Computed properties of Zr2Ti5C3N4 (R3m)

The starting structure is that of TiN (Fm-3m), with 2/7 of the Ti replaced by Zr and 3/7 of the N replaced by C in one ordered arrangement.

How was it computed?
The geometry is from r2SCAN (VASP, 520 eV cutoff) under symmetry constraints. Values from PBEsol (Quantum ESPRESSO) and the machine-learned potential PET-OMat-S follow a separate relaxation.

Computing times, on virtual CPUs of a shared AMD EPYC server
Method | k-points | One run
r2SCAN (VASP) | 12×12×12 | not given
PBEsol (Quantum ESPRESSO) | 12×12×12 | 15 min on 16 CPUs
TASK (VASP) | 12×12×12 | not given
SCAN (VASP) | 12×12×12 | not given
PET-OMat-S | n/a | under 1 s on 1 CPU
One run is the wall time to compute the 14-atom cell from scratch, at fixed geometry with those k-points, plus any analysis of its bands, orbitals and charges, which differs between methods.

The formation energy's elemental references include diamond-cubic C. The density of states is a broadened average over interpolated bands, and can be 20% or more from the value at the Fermi level itself.

Where are the atoms?
The crystal is trigonal (R3m). Its primitive cell in POSCAR format:
Zr2Ti5C3N4
1.0
-3.111 0 0
-1.5555 2.6942 0
1.5555 -0.8981 -17.7013
C N Ti Zr
3 4 5 2
Direct
0.646 0.646 0.9381
0.9324 0.9324 0.7972
0.2118 0.2118 0.6355
0.4992 0.4992 0.4977
0.7817 0.7817 0.3451
0.07 0.07 0.21
0.3587 0.3587 0.0761
0.0013 0.0013 0.0039
0.2885 0.2885 0.8656
0.8567 0.8567 0.5701
0.4258 0.4258 0.2775
0.7145 0.7145 0.1434
0.5727 0.5727 0.7181
0.1405 0.1405 0.4216

What does the calculation predict?
Property | Method and value
Formation energy (eV/atom) | r2SCAN gives −1.543, PBEsol gives −1.477, PET-OMat-S gives −1.371
Volume per atom (Å³) | r2SCAN gives 10.60, PBEsol gives 10.32, PET-OMat-S gives 10.65
Bulk modulus (GPa) | PET-OMat-S gives 249
Density of states within 0.4 eV of E_F (states/eV per atom) | r2SCAN gives 0.31, PBEsol gives 0.31

It has no band gap in r2SCAN, and the states at the Fermi level are mainly Ti d.

What is known of its stability?
At 0 K, PET-OMat-S finds no imaginary vibration in a supercell of 56 atoms.